Crystal record: CsRbSb2O5 (P1)

This crystal was derived from Cs2Bi2O5 (P1) by replacing 50% of the Cs by Rb in an ordered pattern, then replacing Bi by Sb.

How was it computed?
Structure relaxed by PBEsol in the program VASP. Also run on that structure: the hybrid HSE06 (VASP), r2SCAN (GPAW) and MS-PBEl (VASP).

Computing times, on virtual CPUs of a shared Intel Xeon server
Method | k-points | One run
PBEsol (VASP) | 5×4×4 | not given
r2SCAN (GPAW) | 5×4×4 | 9.3 min on 6 CPUs
MS-PBEl (VASP) | 5×4×4 | not given
DD-r2SCANH (VASP) | 3×3×2 | not given
HSE06 (VASP) | 3×3×2 | not given
HSE06+BSE (VASP) | 5×5×4 | not given
One run is the wall time to compute the 9-atom cell from scratch, at fixed geometry with those k-points, plus any analysis of its bands, orbitals and charges, which differs between methods. One run of DD-r2SCANH (VASP) leaves out the run for its permittivity. The time of a method with +BSE in its name includes its semilocal bands and screening, but not the run whose gap it borrows.

An atom moved by 0.9 Å as the cell relaxed, so its bonds may not be those that it was built with. Spin-orbit coupling is left out of the properties listed below, though the crystal holds Sb. MS-PBEl is a meta-GGA “made simple”, meant for molecules on metals. MS-PBEl typically makes a semiconductor's gap 0.7 eV too narrow.

Where are the atoms?
The crystal is triclinic (P1). Its primitive cell in extended XYZ format, in Å:
9
Lattice="5.5586 0.1147 0.0187 2.7688 5.7151 0.0211 2.3878 1.4829 5.8474" pbc="T T T"
O 3.625 3.866 4.714
O 4.188 5.618 2.903
O 6.404 4.629 4.928
O 5.261 1.385 4.887
O 7.012 5.071 2.437
Rb 2.453 1.458 5.734
Cs 2.749 1.983 1.451
Sb 5.311 3.996 3.37
Sb 8.069 5.432 4.037

Cs has 6 O at 2.85 to 3.38 Å; Rb has 5 O at 2.86 to 2.96 Å.

What does the calculation predict?
Property | Method and value
Band gap (eV) | PBEsol gives 3.13, HSE06 gives 4.52, r2SCAN gives 3.74, MS-PBEl gives 3.55
Formation energy (eV/atom) | PBEsol gives −1.594
Volume per atom (Å³) | PBEsol gives 20.40
Harmonic-mean electron mass (m_e) | PBEsol gives 1.809

In PBEsol the gap is indirect; the valence edge is mainly O p; the conduction edge is mainly O p and Sb s. The hybrid DD-r2SCANH in the program VASP disagrees on the band gap, giving 5.78 eV. The machine-learned potential MACE-MPA-0 has no result, as it relaxes the parent to another structure. Excitons were added by the Bethe-Salpeter equation (HSE06+BSE, in VASP), on PBEsol bands moved rigidly to the gap of HSE06. In tests, such excitons' binding energies lay up to 35% above those of published calculations. The ions are held still. In a polar crystal their screening weakens the real binding, at times severalfold if it is well under 1 eV. The equation's k-mesh and limited bands can put its refractive index 5% off, or 10% near the absorption edge. HSE06's gap is often 1 to 3 eV too narrow in a wide-gap crystal, and about 1 eV in a thin film, which puts the excitons too low by as much, and an index up to 15% too high. In HSE06+BSE, the lowest direct exciton's binding energy is 1.56 eV, the lowest bright exciton's energy is 3.19 eV and the mean refractive index at 589 nm is 2.03. The binding energy counts from the smallest direct gap, and that exciton is bright.